Computed properties of PbCd4TeSe4 (Cm)

PbCd4TeSe4 was modelled from PbCd4Te5 (Imm2) by replacing 80% of the Te by Se in an ordered pattern.

We optimised the atoms and lattice with plane-wave r2SCAN in our DFT code, keeping the symmetry. We then ran the hybrid HSE06 (our DFT code) on the result. For comparison we relaxed it with PBEsol (our DFT code).

Computing times, on virtual CPUs of a shared AMD EPYC server
Method | k-points | One run
r2SCAN (our DFT code) | 5×5×5 | 4.1 min on 1 CPU
PBEsol (our DFT code) | 5×5×5 | 2.3 min on 1 CPU
SCAN (VASP) | 5×5×5 | not given
HSE06 (our DFT code) | 3×3×3 | 90 s on 2 CPUs
DD-r2SCANH (our DFT code) | 3×3×3 | 1.8 min on 2 CPUs
One run is the wall time to compute the 10-atom cell from scratch, at fixed geometry with those k-points, plus any analysis of its bands, orbitals and charges, which differs between methods. One run of DD-r2SCANH (our DFT code) leaves out the run for its permittivity.

Spin-orbit coupling is left out of the properties listed below, though the crystal holds Pb and Te.

Band gap (eV): r2SCAN gives 1.62, HSE06 gives 1.98, PBEsol gives 1.23
Formation energy (eV/atom): r2SCAN gives −0.643, PBEsol gives −0.456
Volume per atom (Å³): r2SCAN gives 31.88, PBEsol gives 31.08
Harmonic-mean electron mass (m_e): r2SCAN gives 0.435, PBEsol gives 0.352
Harmonic-mean hole mass (m_e): r2SCAN gives 1.59, PBEsol gives 1.63

In r2SCAN the gap is indirect; the valence edge is mainly Se p. In GPAW, PBEsol gives a harmonic-mean hole mass of 1.46 m_e (while in our DFT code it gives 1.63 m_e). Local-orbital LDA in the program CP2K disagrees on the harmonic-mean hole mass, giving 1.00 m_e.

At 0 K, r2SCAN finds a vibration that is very soft or unstable.

The crystal is monoclinic (Cm). Its primitive cell in extended XYZ format, in Å:
10
Lattice="-4.4481 0 0 0 0.1972 -6.3922 2.2241 -11.1249 -2.8396" pbc="T T T"
Cd -2.224 -6.53 -3.278
Cd 0 -4.268 -6.186
Cd -2.224 -2.287 -2.912
Cd 0 -8.749 -6.205
Se -2.224 -0.094 -4.45
Se -2.224 -8.682 -4.785
Se 0 -2.319 -1.407
Se -2.224 -4.267 -4.684
Te 0 -6.493 -7.933
Pb -2.224 -10.801 -9.096

Pb has 4 Se at 2.89 to 3.11 Å.